Computed properties of Pb3MgS2Se2 (R3m)

Pb3MgS2Se2 was modelled from Pb3CdS2Se2 (R3m; itself made from Pb3CdSe4 by substitution) by replacing Cd by Mg.

How was it computed?
PBEsol: plane-wave DFT (our DFT code), gave the structure
HSE06: hybrid DFT (VASP), at the PBEsol geometry

Computing times, on virtual CPUs of a shared AMD EPYC server
Method | k-points | One run
PBEsol (our DFT code) | 7×7×7 | 47 s on 1 CPU
r2SCAN (our DFT code) | 7×7×7 | 90 s on 1 CPU
MN15-L (VASP) | 7×7×7 | not given
revM11 (VASP) | 4×4×4 | not given
HSE06 (VASP) | 4×4×4 | not given
One run is the wall time to compute the 8-atom cell from scratch, at fixed geometry with those k-points, plus any analysis of its bands, orbitals and charges, which differs between methods.

Spin-orbit coupling is left out of the properties listed below, though the crystal holds Pb. The formation energy's elemental references include the S8 molecule. For the thermal conductivity, force constants were fitted to randomly displaced supercells, with k-meshes of their own, for the phonons' Boltzmann equation with three-phonon, four-phonon and isotope scattering. The crystal is perfect, ordered and at its 0 K volume, and conduction and scattering by electrons are left out. With PBEsol, half of about 90 measured crystals came within a fifth and nine in ten within a factor of 1.7, not counting the softest and most anharmonic, for which no value is given. Heat that tunnels between modes is added, by Wigner's formula. A random alloy can conduct several times less than an ordered one, and tens of times less if its masses differ widely.

Where are the atoms?
The crystal is trigonal (R3m). Its primitive cell in POSCAR format:
Pb3MgS2Se2
1.0
2.0579 3.5643 0
-2.0579 3.5643 0
0 -2.3762 13.6277
S Se Mg Pb
2 2 1 3
Direct
0.6316 0.6316 0.8949
0.879 0.879 0.637
0.1246 0.1246 0.3739
0.3662 0.3662 0.0987
0.9965 0.9965 0.9894
0.2538 0.2538 0.7613
0.5028 0.5028 0.5084
0.7455 0.7455 0.2364

What does the calculation predict?
Method | Band gap (eV) | Formation energy (eV/atom) | Volume per atom (Å³) | Mean lattice thermal conductivity at 300 K (W/(m K))
PBEsol | 0.19 | −0.717 | 24.99 | 0.949
HSE06 | 0.69 | n/a | n/a | n/a

revM11 typically makes a semiconductor's gap 4.3 eV too wide. The hybrid revM11 in the program VASP disagrees on the band gap, giving 5.57 eV.

What is known of its stability?
At 0 K, PBEsol finds no imaginary vibration at the zone centre.